Relaxed structures from a DFT study of Ge on Y's site in YF3 (Pnma)

They can include metastable forms and reference structures, such as a clean host or a free molecule. Learned potentials proposed many of the starting structures, and made any amorphous part.

A periodic cell (F144GeY47, charge +1), relaxed in r2SCAN:
192
Lattice="0 -13.7217 0 12.7464 -6.8609 0 0 -6.8609 13.1298" pbc="T T T"
Ge 0.751 -12.4 0.07
Y 7.169 -11.993 0.282
Y 0.853 -5.138 0.275
Y 7.236 -5.133 0.285
F 3.267 -15.374 0.391
F 9.729 -15.431 0.384
F 9.713 -8.587 0.389
F 3.377 -8.488 0.397
F 11.703 -13.276 0.522
F 5.199 -13.226 0.52
F 5.245 -10.717 0.52
F 11.683 -10.748 0.51
F 5.347 -6.402 0.517
F 5.334 -3.842 0.525
F 11.913 -20.189 0.564
F 12.46 -17.919 0.693
F 1.656 -13.045 1.522
F 8.524 -17.58 1.682
F 8.487 -13.287 1.665
F 8.492 -10.726 1.664
F 2.274 -10.626 1.659
F 2.141 -6.408 1.672
F 8.522 -6.428 1.669
F 2.14 -3.867 1.668
F 6.467 -15.373 1.825
F 6.532 -8.564 1.792
F 0.152 -8.533 1.795
F 0.149 -1.761 1.766
Y 10.383 -12.015 1.919
Y 4.045 -5.147 1.914
Y 10.422 -18.889 1.973
Y 4 -11.907 2.017
Y 2.309 -15.486 2.474
Y 8.729 -15.426 2.455
Y 2.369 -8.57 2.451
Y 8.717 -8.587 2.463
F 10.689 -16.718 2.583
F 6.216 -11.987 2.571
F 12.601 -12.001 2.57
F 6.257 -5.131 2.562
F 4.238 -16.686 2.687
F 10.607 -14.151 2.711
F 4.032 -14.073 2.673
F 10.615 -9.866 2.713
F 4.262 -7.268 2.728
F 10.622 -7.317 2.695
F 4.318 -9.811 2.756
F 12.357 -18.942 2.912
F 7.422 -16.693 3.838
F 1.056 -14.152 3.827
F 1.037 -9.872 3.846
F 7.425 -14.139 3.857
F 7.426 -9.851 3.863
F 1.062 -7.297 3.86
F 7.444 -7.285 3.856
F 1.042 -3.007 3.857
F 9.43 -18.856 3.985
F 3.001 -11.971 4.016
F 9.414 -11.999 3.995
F 3.057 -5.127 3.989
Y 5.519 -15.412 4.083
Y 11.924 -15.446 4.092
Y 11.901 -8.573 4.127
Y 5.55 -8.548 4.135
Y 7.229 -18.848 4.643
Y 0.838 -5.156 4.632
F 9.707 -15.459 4.726
Y 0.793 -11.996 4.726
Y 7.212 -11.997 4.654
F 3.326 -15.442 4.751
F 3.335 -8.567 4.766
F 9.705 -8.586 4.778
F 5.33 -17.564 4.876
F 5.289 -13.269 4.851
F 11.689 -13.295 4.898
F 5.324 -10.721 4.917
F 11.69 -10.723 4.909
F 5.345 -6.406 4.899
F 11.664 -20.204 5.02
F 11.646 -17.539 4.974
F 8.51 -20.145 6.043
F 2.131 -17.588 6.044
F 8.506 -17.573 6.035
F 2.139 -13.287 6.047
F 8.515 -13.286 6.039
F 2.139 -6.412 6.045
F 2.135 -10.71 6.071
F 8.51 -10.722 6.057
F 0.145 -15.433 6.178
F 6.515 -15.413 6.167
F 0.141 -8.578 6.182
F 6.53 -8.575 6.209
Y 4.043 -18.855 6.256
Y 10.383 -18.86 6.329
Y 4.024 -11.993 6.309
Y 10.392 -12.003 6.282
Y 2.359 -15.423 6.827
Y 8.727 -15.428 6.821
Y 2.361 -8.573 6.82
F 6.24 -18.853 6.949
F 6.247 -12.014 6.947
F 12.597 -12.007 6.927
Y 8.736 -8.577 6.851
F 12.605 -18.843 6.974
F 4.254 -16.711 7.067
F 10.587 -16.703 7.131
F 4.261 -14.14 7.073
F 10.623 -14.135 7.119
F 10.628 -9.877 7.138
F 4.26 -9.849 7.095
F 4.258 -7.288 7.078
F 10.581 -21.019 7.156
F 7.452 -21.01 8.244
F 1.046 -16.703 8.189
F 7.441 -16.705 8.225
F 1.06 -14.139 8.225
F 7.457 -14.143 8.238
F 1.057 -7.298 8.198
F 3.099 -18.866 8.344
F 7.463 -9.858 8.26
F 1.07 -9.84 8.256
F 9.415 -18.861 8.396
F 3.062 -11.99 8.375
F 9.461 -11.998 8.408
Y 11.92 -22.283 8.5
Y 5.551 -15.421 8.461
Y 11.916 -15.436 8.486
Y 5.564 -8.572 8.48
Y 0.888 -5.136 8.906
Y 7.212 -18.862 9.031
Y 0.841 -11.997 9.036
Y 7.233 -11.995 9.035
F 3.348 -15.43 9.102
F 3.354 -8.569 9.127
F 9.743 -22.335 9.222
F 9.722 -15.406 9.178
F 5.319 -20.148 9.278
F 11.694 -20.127 9.278
F 5.318 -17.572 9.268
F 11.691 -17.572 9.285
F 5.345 -13.273 9.271
F 5.341 -10.713 9.287
F 11.787 -24.461 9.402
F 11.775 -13.266 9.362
F 2.112 -20.163 10.339
F 2.118 -17.569 10.318
F 8.503 -20.158 10.444
F 8.491 -17.585 10.427
F 2.166 -13.263 10.398
F 8.529 -13.269 10.448
F 2.156 -10.724 10.423
F 0.138 -15.353 10.528
F 8.555 -10.723 10.482
F 6.525 -22.284 10.585
Y 3.993 -18.844 10.591
F 6.515 -15.434 10.554
F 0.133 -8.59 10.581
Y 10.392 -18.879 10.673
Y 4.054 -12.002 10.678
Y 10.408 -12.011 10.681
Y 2.365 -8.597 11.141
Y 2.364 -15.407 11.173
Y 8.709 -15.436 11.213
Y 8.749 -22.292 11.27
F 6.187 -18.857 11.328
F 12.609 -18.834 11.326
F 6.266 -11.988 11.33
F 4.275 -14.151 11.442
F 4.18 -20.952 11.487
F 10.64 -21.024 11.474
F 4.194 -16.761 11.492
F 10.591 -16.732 11.462
F 10.638 -14.139 11.528
F 4.248 -9.823 11.473
F 12.708 -25.808 11.578
F 10.715 -23.657 11.63
F 1.105 -16.526 12.526
F 7.386 -20.995 12.634
F 2.405 -18.831 12.62
F 7.405 -16.72 12.611
F 1.086 -14.055 12.567
F 7.448 -14.143 12.608
F 1.074 -9.837 12.604
F 1.054 -7.271 12.554
F 7.439 -23.553 12.65
Y 12.01 -22.242 12.85
F 9.397 -18.874 12.751
Y 11.885 -15.535 12.842
F 3.072 -11.986 12.75
F 9.573 -11.998 12.836
Y 5.509 -22.264 12.875
Y 5.531 -15.419 12.863

A periodic cell (F144GeY47, charge -1), relaxed in r2SCAN:
192
Lattice="0 -13.7217 0 12.7464 -6.8609 0 0 -6.8609 13.1298" pbc="T T T"
Ge 0.971 -12.011 0.155
Y 7.203 -12.006 0.279
Y 0.833 -5.145 0.279
Y 7.219 -5.145 0.279
F 3.348 -15.456 0.388
F 9.685 -15.424 0.378
F 3.348 -8.556 0.389
F 9.685 -8.589 0.378
F 11.608 -20.203 0.523
F 11.605 -17.531 0.523
F 5.325 -13.293 0.533
F 11.69 -13.29 0.53
F 5.326 -10.719 0.534
F 11.69 -10.723 0.529
F 5.323 -6.426 0.529
F 5.324 -3.864 0.53
F 8.515 -17.585 1.659
F 2.171 -13.312 1.681
F 8.502 -13.287 1.666
F 2.173 -10.701 1.682
F 8.502 -10.725 1.667
F 2.135 -6.427 1.668
F 8.516 -6.427 1.658
F 2.135 -3.864 1.668
F 6.52 -15.443 1.804
F 0.137 -8.556 1.828
F 6.52 -8.569 1.804
F 0.138 -1.735 1.828
Y 10.46 -18.867 1.889
Y 3.994 -12.006 1.913
Y 10.397 -12.006 1.915
Y 4.022 -5.146 1.918
Y 2.35 -15.422 2.455
Y 8.73 -15.443 2.457
Y 2.35 -8.591 2.455
Y 8.73 -8.568 2.457
F 6.23 -12.006 2.579
F 12.605 -12.006 2.58
F 6.233 -5.146 2.579
F 12.5 -18.867 2.74
F 4.242 -16.723 2.721
F 10.603 -16.702 2.746
F 4.262 -14.161 2.728
F 10.608 -14.145 2.722
F 4.263 -9.851 2.729
F 10.608 -9.867 2.721
F 4.242 -7.29 2.721
F 10.603 -7.31 2.746
F 7.432 -16.718 3.853
F 1.061 -14.165 3.875
F 7.429 -14.156 3.851
F 7.43 -9.855 3.851
F 1.061 -9.848 3.875
F 1.064 -7.29 3.863
F 7.432 -7.292 3.852
F 1.064 -3.002 3.863
F 9.427 -18.866 4.001
F 3.056 -12.006 4.017
F 9.419 -12.006 3.995
F 3.053 -5.145 3.999
Y 5.54 -15.439 4.108
Y 11.913 -15.438 4.107
Y 5.54 -8.573 4.108
Y 11.913 -8.575 4.107
Y 7.227 -18.867 4.641
Y 7.208 -12.006 4.645
Y 0.831 -12.006 4.656
Y 0.841 -5.145 4.653
F 3.338 -15.438 4.774
F 9.699 -15.427 4.776
F 3.338 -8.574 4.774
F 9.699 -8.585 4.776
F 5.329 -17.587 4.908
F 5.328 -13.291 4.913
F 11.695 -13.287 4.902
F 5.329 -10.721 4.914
F 11.695 -10.726 4.903
F 5.329 -6.426 4.907
F 11.695 -20.174 4.956
F 11.695 -17.562 4.956
F 8.502 -20.152 6.044
F 2.141 -17.586 6.044
F 8.502 -17.584 6.045
F 8.502 -13.287 6.039
F 8.502 -10.727 6.04
F 2.141 -6.427 6.045
F 2.137 -13.292 6.056
F 2.137 -10.72 6.056
F 0.144 -15.447 6.191
F 6.515 -15.439 6.182
F 0.144 -8.566 6.191
F 6.515 -8.573 6.182
Y 4.03 -18.867 6.298
Y 10.395 -18.868 6.294
Y 4.024 -12.006 6.295
Y 10.399 -12.007 6.296
Y 2.353 -15.437 6.842
Y 8.722 -15.436 6.837
Y 2.353 -8.575 6.842
Y 8.722 -8.577 6.837
F 12.61 -12.007 6.945
F 6.235 -18.868 6.957
F 12.606 -18.868 6.97
F 6.232 -12.007 6.958
F 10.604 -21.015 7.107
F 4.247 -16.72 7.093
F 10.604 -16.721 7.106
F 4.247 -14.154 7.095
F 10.608 -14.16 7.078
F 4.247 -9.858 7.095
F 10.608 -9.854 7.078
F 4.247 -7.293 7.094
F 7.427 -21.015 8.23
F 1.058 -16.721 8.231
F 7.427 -16.72 8.229
F 1.056 -14.154 8.232
F 7.424 -14.155 8.224
F 1.056 -9.859 8.232
F 7.424 -9.859 8.224
F 1.058 -7.293 8.231
F 3.05 -18.867 8.365
F 9.416 -18.867 8.37
F 3.05 -12.006 8.371
F 9.408 -12.007 8.355
Y 11.909 -22.299 8.482
Y 5.538 -15.436 8.485
Y 11.909 -15.436 8.482
Y 5.538 -8.578 8.485
Y 0.829 -18.868 9.042
Y 7.215 -18.868 9.027
Y 0.839 -12.007 9.031
Y 7.215 -12.007 9.028
F 9.695 -22.296 9.133
F 3.333 -15.434 9.136
F 9.695 -15.44 9.134
F 3.333 -8.58 9.137
F 11.668 -24.44 9.237
F 11.668 -13.295 9.236
F 5.324 -20.151 9.279
F 11.692 -20.148 9.281
F 5.324 -17.586 9.279
F 11.692 -17.587 9.282
F 5.322 -13.289 9.282
F 5.322 -10.726 9.282
F 2.154 -20.156 10.407
F 8.51 -20.149 10.417
F 2.154 -17.58 10.408
F 8.51 -17.586 10.417
F 2.141 -13.288 10.415
F 8.505 -13.293 10.406
F 2.14 -10.726 10.416
F 8.505 -10.72 10.406
F 0.148 -15.431 10.538
F 0.148 -8.582 10.539
F 6.521 -22.297 10.552
F 6.521 -15.436 10.552
Y 4.024 -18.868 10.67
Y 10.402 -18.867 10.68
Y 4.027 -12.007 10.675
Y 10.411 -12.006 10.675
F 12.612 -25.729 11.207
Y 8.732 -22.297 11.216
Y 2.349 -15.437 11.22
Y 8.732 -15.437 11.216
Y 2.349 -8.576 11.22
F 6.236 -18.868 11.326
F 12.609 -18.867 11.325
F 6.235 -12.007 11.328
F 10.614 -23.567 11.436
F 10.614 -14.166 11.437
F 4.253 -21.024 11.465
F 10.62 -21.013 11.471
F 4.253 -16.712 11.465
F 10.62 -16.72 11.471
F 4.249 -14.15 11.467
F 4.25 -9.863 11.466
F 7.426 -23.58 12.6
F 7.427 -21.012 12.602
F 1.073 -16.662 12.598
F 7.427 -16.723 12.6
F 7.426 -14.155 12.6
F 1.054 -14.134 12.602
F 1.054 -9.877 12.603
F 1.074 -7.348 12.598
F 3.101 -18.867 12.746
F 9.414 -18.867 12.748
F 3.05 -12.006 12.748
F 9.385 -12.006 12.707
Y 5.542 -22.298 12.862
Y 11.919 -22.333 12.873
Y 5.542 -15.436 12.862
Y 11.919 -15.402 12.872

A periodic cell (F144GeY47, charge -3), relaxed in r2SCAN:
192
Lattice="0 -13.7217 0 12.7464 -6.8609 0 0 -6.8609 13.1298" pbc="T T T"
Y 7.219 -12.006 0.265
Y 0.817 -5.145 0.283
Y 7.231 -5.145 0.292
F 3.364 -15.514 0.423
F 9.642 -15.382 0.358
F 9.642 -8.63 0.359
F 3.365 -8.498 0.422
F 11.379 -17.4 0.521
F 11.671 -13.287 0.537
F 11.67 -10.725 0.537
F 11.378 -6.611 0.521
F 5.322 -6.414 0.533
F 5.322 -3.876 0.532
F 5.573 -13.431 0.757
F 5.575 -10.58 0.758
F 8.541 -17.592 1.653
F 2.33 -13.354 1.734
F 8.506 -13.29 1.671
F 2.33 -10.659 1.734
F 8.506 -10.722 1.672
F 2.121 -6.423 1.674
F 8.541 -6.42 1.653
F 2.121 -3.868 1.675
F 6.556 -15.564 1.832
F 0.13 -8.556 1.837
F 6.556 -8.448 1.832
F 0.13 -1.734 1.837
Y 10.526 -18.867 1.86
Y 10.385 -12.006 1.919
Y 4.009 -5.145 1.915
Y 4.082 -12.006 2.046
Y 8.735 -15.456 2.457
Y 2.364 -15.396 2.462
Y 2.364 -8.616 2.461
Y 8.735 -8.556 2.457
F 12.592 -12.005 2.575
F 6.239 -5.144 2.589
F 4.24 -16.745 2.746
F 10.603 -14.145 2.726
F 6.292 -12.005 2.692
F 10.603 -9.866 2.725
F 4.24 -7.266 2.747
F 12.44 -18.869 2.846
F 10.585 -16.696 2.804
F 4.332 -14.203 2.802
F 4.332 -9.808 2.802
F 10.585 -7.315 2.805
F 7.462 -16.734 3.883
F 1.054 -14.156 3.893
F 7.437 -14.175 3.863
F 1.054 -9.857 3.892
F 7.437 -9.836 3.863
F 1.053 -7.294 3.856
F 7.461 -7.277 3.882
F 1.054 -2.996 3.857
F 9.427 -18.867 4.025
F 9.422 -12.006 4.017
F 3.053 -5.144 3.995
Y 5.556 -15.461 4.129
Y 11.911 -15.446 4.11
F 3.07 -12.006 4.12
Y 5.556 -8.55 4.129
Y 11.912 -8.568 4.111
Y 7.239 -18.866 4.649
Y 0.835 -5.144 4.635
Y 0.812 -12.007 4.681
Y 7.213 -12.006 4.684
F 3.338 -15.436 4.795
F 9.695 -15.418 4.806
F 3.337 -8.575 4.795
F 9.695 -8.596 4.806
F 5.343 -17.592 4.924
F 11.687 -13.287 4.894
F 11.687 -10.724 4.893
F 5.343 -6.419 4.923
F 11.684 -20.182 5.002
F 11.684 -17.553 5.002
F 5.347 -13.295 4.951
F 5.347 -10.717 4.952
F 2.132 -17.569 6.003
F 2.131 -6.44 6.003
F 8.482 -20.151 6.069
F 8.482 -17.584 6.069
F 2.117 -13.293 6.09
F 8.494 -13.291 6.058
F 2.117 -10.72 6.09
F 8.493 -10.722 6.059
F 6.512 -15.45 6.198
F 0.127 -15.418 6.178
F 0.126 -8.595 6.177
F 6.512 -8.561 6.198
Y 4.013 -18.866 6.299
Y 10.373 -18.866 6.31
Y 4.017 -12.008 6.31
Y 10.397 -12.006 6.288
Y 2.341 -15.431 6.843
Y 2.34 -8.578 6.84
Y 8.704 -15.446 6.86
F 12.604 -12.005 6.901
Y 8.704 -8.568 6.861
F 6.193 -18.866 7.006
F 12.587 -18.867 6.995
F 6.23 -12.007 6.979
F 10.578 -21.004 7.121
F 4.23 -16.711 7.091
F 10.579 -16.73 7.121
F 4.25 -14.151 7.092
F 10.596 -14.168 7.058
F 4.249 -9.86 7.091
F 10.596 -9.844 7.057
F 4.229 -7.3 7.093
F 0.99 -16.712 8.138
F 0.988 -7.299 8.137
F 2.948 -18.865 8.227
F 7.397 -14.161 8.228
F 1.033 -14.146 8.237
F 1.035 -9.865 8.236
F 7.397 -9.851 8.229
F 7.385 -20.997 8.253
F 7.384 -16.735 8.252
F 9.383 -12.006 8.335
F 9.361 -18.867 8.383
F 3.036 -12.006 8.379
Y 11.89 -22.295 8.473
Y 5.509 -15.457 8.514
Y 11.889 -15.439 8.474
Y 5.51 -8.554 8.515
Y 0.819 -12.006 9.046
Y 7.197 -12.006 9.039
Y 0.822 -5.144 8.98
F 9.662 -22.288 9.111
Y 7.08 -18.865 9.121
F 3.314 -15.362 9.114
F 9.662 -15.446 9.11
F 3.313 -8.65 9.114
F 11.628 -24.437 9.176
F 11.627 -13.296 9.175
F 5.239 -20.176 9.335
F 11.663 -20.14 9.267
F 5.238 -17.556 9.335
F 11.664 -17.594 9.268
F 5.308 -13.286 9.286
F 5.307 -10.729 9.284
F 2.15 -17.434 10.183
F 2.15 -6.578 10.181
F 8.483 -20.149 10.42
F 8.484 -17.584 10.419
F 2.129 -13.273 10.419
F 8.495 -13.3 10.379
F 2.129 -10.738 10.419
F 8.495 -10.711 10.38
F 0.134 -15.407 10.497
F 0.134 -8.604 10.497
F 6.506 -22.307 10.562
F 6.506 -15.426 10.562
Y 10.365 -18.866 10.656
Y 4.023 -12.006 10.685
Y 10.397 -12.006 10.652
Y 3.784 -18.866 10.935
F 12.585 -25.728 11.057
Y 8.726 -22.298 11.213
Y 2.335 -15.417 11.212
Y 8.725 -15.435 11.212
Y 2.335 -8.594 11.214
F 12.579 -18.867 11.312
F 6.235 -12.006 11.327
F 10.613 -23.545 11.374
F 6.231 -18.866 11.373
F 10.612 -14.188 11.373
F 4.208 -21.052 11.55
F 10.608 -21.001 11.453
F 4.209 -16.68 11.549
F 10.607 -16.731 11.453
F 4.248 -14.136 11.472
F 4.248 -9.875 11.47
F 7.423 -23.593 12.592
F 7.457 -21.034 12.573
F 7.458 -16.7 12.573
F 1.041 -16.567 12.57
F 1.038 -14.094 12.587
F 7.424 -14.14 12.592
F 9.326 -12.006 12.628
F 1.038 -9.917 12.589
F 1.04 -7.444 12.571
F 9.422 -18.866 12.747
Ge 1.248 -18.867 12.797
F 3.043 -12.005 12.755
Y 5.551 -22.302 12.894
Y 11.896 -22.324 12.873
Y 5.553 -15.432 12.893
Y 11.895 -15.409 12.874
F 3.901 -18.864 13.071

A periodic cell (F144GeY47, charge -2, atomic moments summing to 0.6 μB), relaxed in r2SCAN:
192
Lattice="0 -13.7217 0 12.7464 -6.8609 0 0 -6.8609 13.1298" pbc="T T T"
Y 7.229 -12.007 0.27
Y 0.826 -5.146 0.283
Y 7.228 -5.146 0.286
F 3.355 -15.473 0.384
F 9.645 -15.385 0.356
F 9.645 -8.628 0.356
F 3.354 -8.541 0.384
F 11.403 -17.42 0.514
F 11.676 -13.283 0.533
F 11.676 -10.73 0.533
F 11.401 -6.594 0.514
F 5.323 -6.422 0.534
F 5.323 -3.87 0.534
F 5.478 -13.37 0.646
F 5.478 -10.644 0.647
F 8.53 -17.589 1.654
F 2.253 -13.334 1.671
F 8.504 -13.288 1.668
F 2.253 -10.68 1.673
F 8.504 -10.725 1.668
F 2.131 -6.427 1.67
F 8.53 -6.425 1.653
F 2.131 -3.864 1.671
F 6.542 -15.506 1.815
F 0.128 -8.55 1.84
F 6.541 -8.507 1.815
F 0.129 -1.74 1.839
Y 10.494 -18.867 1.873
Y 4.039 -12.006 1.91
Y 10.391 -12.006 1.92
Y 4.017 -5.146 1.919
Y 2.354 -15.399 2.444
Y 2.354 -8.615 2.444
Y 8.735 -15.453 2.454
Y 8.735 -8.56 2.454
F 6.254 -12.006 2.638
F 12.603 -12.006 2.581
F 6.234 -5.146 2.587
F 4.237 -16.73 2.73
F 10.608 -14.145 2.723
F 10.608 -9.867 2.722
F 4.237 -7.284 2.729
F 12.442 -18.868 2.829
F 10.59 -16.697 2.795
F 4.292 -14.18 2.756
F 4.292 -9.832 2.757
F 10.589 -7.315 2.796
F 7.451 -16.727 3.869
F 1.07 -14.161 3.875
F 7.438 -14.168 3.855
F 1.069 -9.852 3.875
F 7.437 -9.843 3.856
F 1.073 -7.293 3.866
F 7.451 -7.284 3.868
F 1.073 -2.998 3.866
F 9.438 -18.867 4.019
F 3.07 -12.006 4.048
F 9.426 -12.006 4.006
F 3.058 -5.146 4.003
Y 5.549 -15.446 4.109
Y 11.921 -15.44 4.106
Y 5.549 -8.567 4.109
Y 11.921 -8.572 4.106
Y 7.238 -18.867 4.639
Y 0.847 -5.145 4.647
Y 0.839 -12.006 4.661
Y 7.21 -12.006 4.652
F 3.346 -15.439 4.791
F 9.707 -15.414 4.795
F 3.346 -8.572 4.791
F 9.707 -8.6 4.796
F 5.336 -17.589 4.913
F 5.34 -13.298 4.934
F 11.7 -13.285 4.897
F 5.34 -10.715 4.935
F 11.699 -10.727 4.897
F 5.336 -6.423 4.913
F 11.711 -20.186 4.99
F 11.711 -17.549 4.99
F 2.143 -17.583 6.04
F 8.498 -13.286 6.047
F 8.498 -10.728 6.047
F 2.143 -6.429 6.04
F 8.502 -20.15 6.054
F 8.502 -17.585 6.055
F 2.133 -13.296 6.067
F 2.133 -10.716 6.067
F 0.145 -15.452 6.194
F 6.514 -15.448 6.186
F 0.146 -8.561 6.194
F 6.514 -8.564 6.186
Y 4.028 -18.867 6.301
Y 10.401 -18.868 6.291
Y 4.019 -12.006 6.285
Y 10.4 -12.007 6.292
Y 2.353 -15.438 6.846
Y 8.721 -15.436 6.839
Y 2.353 -8.574 6.846
Y 8.721 -8.577 6.84
F 12.616 -12.006 6.934
F 6.23 -18.868 6.964
F 12.608 -18.867 6.983
F 6.225 -12.008 6.964
F 10.599 -21.012 7.112
F 4.247 -16.721 7.097
F 10.599 -16.724 7.111
F 4.246 -14.154 7.101
F 10.608 -14.16 7.065
F 4.247 -9.858 7.099
F 10.608 -9.854 7.065
F 4.247 -7.291 7.098
F 7.414 -21.012 8.23
F 1.052 -16.724 8.222
F 7.414 -16.724 8.23
F 1.052 -14.153 8.23
F 7.407 -14.156 8.214
F 1.052 -9.86 8.23
F 7.407 -9.858 8.213
F 1.052 -7.289 8.222
F 3.022 -18.868 8.338
F 9.396 -12.007 8.346
F 9.406 -18.868 8.361
F 3.046 -12.006 8.369
Y 11.906 -22.3 8.475
Y 5.528 -15.441 8.495
Y 11.906 -15.435 8.476
Y 5.528 -8.572 8.495
Y 0.825 -18.867 9.043
Y 7.192 -18.868 9.037
Y 0.835 -12.006 9.035
Y 7.198 -12.007 9.025
F 9.679 -22.294 9.11
F 3.325 -15.426 9.136
F 9.679 -15.441 9.11
F 3.325 -8.588 9.136
F 11.653 -24.441 9.2
F 11.654 -13.293 9.2
F 5.307 -20.15 9.289
F 11.687 -20.146 9.27
F 5.306 -17.587 9.289
F 11.686 -17.588 9.27
F 5.314 -13.289 9.283
F 5.313 -10.726 9.281
F 2.159 -20.18 10.385
F 8.509 -20.149 10.399
F 2.159 -17.556 10.385
F 8.509 -17.586 10.399
F 2.142 -13.287 10.412
F 8.486 -13.302 10.377
F 2.141 -10.727 10.414
F 8.486 -10.711 10.377
F 6.52 -22.305 10.542
F 0.152 -15.419 10.511
F 6.52 -15.431 10.542
F 0.152 -8.595 10.511
Y 10.38 -12.006 10.65
Y 4.014 -18.868 10.72
Y 10.398 -18.867 10.665
Y 4.028 -12.007 10.684
F 12.544 -25.728 11.154
Y 8.727 -22.299 11.204
Y 2.343 -15.434 11.238
Y 8.727 -15.436 11.204
Y 2.343 -8.58 11.238
F 6.257 -18.868 11.322
F 12.601 -18.866 11.315
F 6.233 -12.007 11.329
F 10.607 -23.546 11.38
F 10.607 -14.189 11.379
F 4.265 -21.052 11.47
F 10.614 -21.003 11.451
F 4.266 -16.684 11.47
F 10.613 -16.731 11.451
F 4.25 -14.14 11.471
F 4.251 -9.873 11.469
F 7.422 -23.587 12.588
F 7.446 -21.02 12.567
F 7.446 -16.716 12.566
F 1.018 -16.593 12.605
F 1.046 -14.105 12.592
F 7.422 -14.148 12.589
F 9.328 -12.007 12.636
F 1.047 -9.908 12.594
F 1.018 -7.42 12.604
F 9.424 -18.868 12.74
F 3.675 -18.867 12.841
F 3.048 -12.006 12.753
Y 5.555 -22.304 12.869
Y 11.888 -22.311 12.874
Y 5.555 -15.432 12.87
Y 11.887 -15.424 12.874
Ge 1.017 -18.868 13.076
